Relaxed structures: Ge3Si5

The amount of As in Ge3Si5 was varied, by putting it in place of one Ge atom (site 3 of 3) in cells of 32 and 16 atoms. In each cell the atoms and the lattice relaxed.

As substituting for Ge (site 3 of 3) in Ge3Si5 (Pm), 8.33% As, relaxed in PBE (GPAW):
32
Lattice="0 7.8906 0 -4.5445 -3.9453 -6.4369 -9.0896 0 6.4373" pbc="T T T"
Ge -10.229 -1.965 -2.392
Ge -3.418 -1.961 -2.385
Ge -6.832 0 -2.417
Ge -10.229 1.965 -2.392
Ge -3.418 1.961 -2.385
Ge -6.814 3.945 -2.403
Si -7.96 -1.974 -1.57
Si -11.348 0 -1.566
Si -4.557 0 -1.568
Si -7.96 1.974 -1.57
Si -1.157 2.01 -1.556
Si -11.332 3.945 -1.565
Si -4.528 3.945 -1.573
Si -1.157 5.88 -1.556
Si -7.978 -1.981 0.794
Si -11.338 0 0.791
Si -4.512 0 0.785
Si -7.978 1.981 0.794
Si -1.166 1.965 0.803
Si -11.341 3.945 0.791
Si -4.505 3.945 0.779
Si -1.166 5.926 0.803
Si -9.083 0 1.531
Ge -12.497 -1.972 1.577
Si -2.275 0 1.581
Ge -12.497 1.972 1.577
Ge -5.673 1.975 1.569
Si -9.091 3.945 1.561
Si -2.267 3.945 1.562
Ge -5.673 5.915 1.569
As -9.096 0 4.029
Ge -9.07 3.945 4.01

As substituting for Ge (site 3 of 3) in Ge3Si5 (Pm), 16.7% As, relaxed in PBE (GPAW):
16
Lattice="-2.2604 3.9307 6.4722 2.2604 3.9307 -6.4722 -6.8102 3.9307 -0.0103" pbc="T T T"
Ge 0.019 3.931 -2.443
Ge -3.415 5.911 -2.405
Si -1.152 1.995 -1.564
Si -4.502 3.931 -1.556
Si -1.152 5.867 -1.564
Si -4.541 7.861 -1.565
Si -1.162 1.952 0.794
Si -4.527 3.931 0.787
Si -1.162 5.909 0.794
Si -4.507 7.861 0.781
Si -2.277 3.931 1.504
Ge -5.675 5.904 1.584
Si -2.277 7.861 1.576
Ge -5.675 9.819 1.584
As -2.252 3.931 4.026
Ge -5.675 5.881 4.067
